Crystal record: Co2Zn2Ge (P-3m1)

Co2Zn2Ge was modelled from Co2Ga2Ge (P-3m1) by replacing Ga by Zn.

How was it computed?
The geometry is from r2SCAN (our DFT code, 500 eV cutoff) under symmetry constraints. Values from the hybrid HSE06 (our DFT code) follow a separate relaxation.

Computing times, on virtual CPUs of a shared AMD EPYC server
Method | k-points | One run
r2SCAN (our DFT code) | 11×11×8 | 29 s on 1 CPU
SCAN (VASP) | 11×11×8 | not given
TM (VASP) | 11×11×8 | not given
HSE06 (our DFT code) | 9×9×7 | 32 s on 4 CPUs
HSE12 (our DFT code) | 9×9×7 | 41 s on 4 CPUs
One run is the wall time to compute the 5-atom cell from scratch, at fixed geometry with those k-points, plus any analysis of its bands, orbitals and charges, which differs between methods.

The properties listed below are for a state with no moment on Co. The plasma energy is the unscreened one, from the bands' slopes on the Fermi surface, which was sampled on a fine grid of its own, and not on the k-mesh. It is not the plasmon's energy, which is shifted by transitions between bands. Among metals that have been measured, Drude fits to optical data mostly come within 10% of such values for simple and noble metals. They are up to about 40% lower for transition metals and their compounds, and lower still for strongly correlated ones. The mean over directions is a root mean square, and can be far from the value in any one direction: here the values in the basal plane and along c differ by a factor of up to 1.8. The resistivity is only the part that phonons cause in a perfect, ordered crystal, by the Boltzmann equation with harmonic phonons and no thermal expansion. In tests, half of 74 compounds measured 1.1 to 2 times r2SCAN's value, or 1.2 to 2.1 times PBEsol's, in part from their defects. A quarter measured more, carbides often several times as much, and a few about a third less than was computed. The mean over directions is the inverse of the mean conductivity, and is near a polycrystal's value. HSE06 tends to make a metal's bands too wide and its moments too large, so a GGA is often nearer to measurement.

What does the calculation predict?
Property | r2SCAN | HSE06
Formation energy (eV/atom) | 0.032 | 0.213
Volume per atom (Å³) | 13.27 | 13.31
Resistivity from phonons at 300 K (mean over directions), in μΩ cm | 16.0 | n/a
Drude plasma energy (mean over directions), in eV | 4.42 | n/a

It has no band gap in r2SCAN, and the states at the Fermi level are mainly Co d. It has none in HSE06 or HSE12 either. LDA in the program VASP disagrees on the formation energy, giving −0.155 eV/atom. The machine-learned potential SevenNet-0 disagrees on the formation energy, giving −0.148 eV/atom.

What is known of its stability?
At 0 K, r2SCAN finds no imaginary vibration in a supercell of 240 atoms, though the hybrid HSE12 in our DFT code finds it unstable, with imaginary vibration at the zone centre (down to 120i cm⁻¹). In r2SCAN it is unstable against its elements.

Where are the atoms?
The crystal is trigonal (P-3m1). Its primitive cell in POSCAR format:
Co2Zn2Ge
1.0
3.9355 0 0
-1.9677 3.4082 0
0 0 4.9454
Co Zn Ge
2 2 1
Direct
0.3333 0.6667 0.1197
0.6667 0.3333 0.8803
0.3333 0.6667 0.6202
0.6667 0.3333 0.3798
0 0 0